Trigonal Ca3Ni2O6 from first principles

The starting structure is that of Ca3Co2O6 (R-3c), with Co replaced by Ni.

Method
VASP relaxed the atoms and the lattice in PBE+U, with PBE PAW potentials (O, Ca_pv, Ni_pv), a 520 eV cutoff, Gaussian smearing of 0.05 eV, U = 6.2 eV on Ni d and 4×4×4 k-points along the computed cell's own vectors. r2SCAN was run once at that geometry, with no U, from the same starting spins. The spins are collinear and spin–orbit coupling is left out, so no moment has an orbital part. An atom's moment is the part within a sphere round it, so the atoms' moments needn't add up to the cell's. In a test, such moments on V to Ni lay typically 0.2 to 0.4 μB from measured ordered moments. In a test, a search of spin orders like the one below ended with antiparallel spins for three in four known antiferromagnets, and with parallel ones for seven in eight ferromagnets.

Computing times, on virtual CPUs of a shared server
Method | k-points | Work | Runs | Total CPU time
PBE+U (VASP) | 4×4×4 | 1 cell of 22 atoms, relaxed | 6 | 2.3 h
r2SCAN (VASP) | 4×4×4 | 1 cell of 22 atoms, fixed geometry | 1 | 53 min
A total includes any relaxation, mostly from another method's geometry, and further runs for band edges, spin states, other properties or references, whose cells and meshes can differ.

The PBE+U formation energy is against the pure elements, each relaxed by the same method but with no U on Ni. It includes the fitted corrections of Wang et al. (2021) that the Materials Project uses: −0.687 eV for each O and −2.541 eV for each Ni. In a test on known compounds, such values lay typically 0.05 eV per atom from measured enthalpies, and over 0.18 in one case of ten. It doesn't show whether the crystal is stable against other compounds.

Results
Net spin moment of the 22-atom cell: PBE+U gives 4.00 μB, r2SCAN gives 3.99 μB
Formation energy: PBE+U gives −2.289 eV/atom
Volume: PBE+U gives 11.47 Å³ per atom

In PBE+U the state given has parallel spins, and a gap at the computed k-points. Its spins started with sizes of 3 μB on Ni. The crystal was first relaxed from a start with parallel spins, and one other pattern of signs was then tried at that geometry. The first state is the one given. The other had antiparallel spins that cancel, and lay within 1 meV per atom of Ni of it, above or below. So small a difference leaves the true order open. The relaxation kept the symmetry of the atoms and their starting spins. Any distortions of under 0.02 Å were then averaged out.

Structure
The crystal is trigonal, R-3c (No. 167, hexagonal axes), with a = 9.087 Å, c = 10.591 Å. These and the sites are of the conventional cell, and the computed one has 22 atoms.

Element | Site | Position | Spin moment in PBE+U (μB) | Spin moment in r2SCAN (μB)
O | 36f | 0.1797, 0.1489, 0.1077 | 0.04 | 0.06
Ca | 18e | 0, 0.6329, 1/4 | 0.01 | 0.01
Ni | 6b | 0, 0, 0 | −0.06 | −0.03
Ni | 6a | 0, 0, 1/4 | 1.76 | 1.64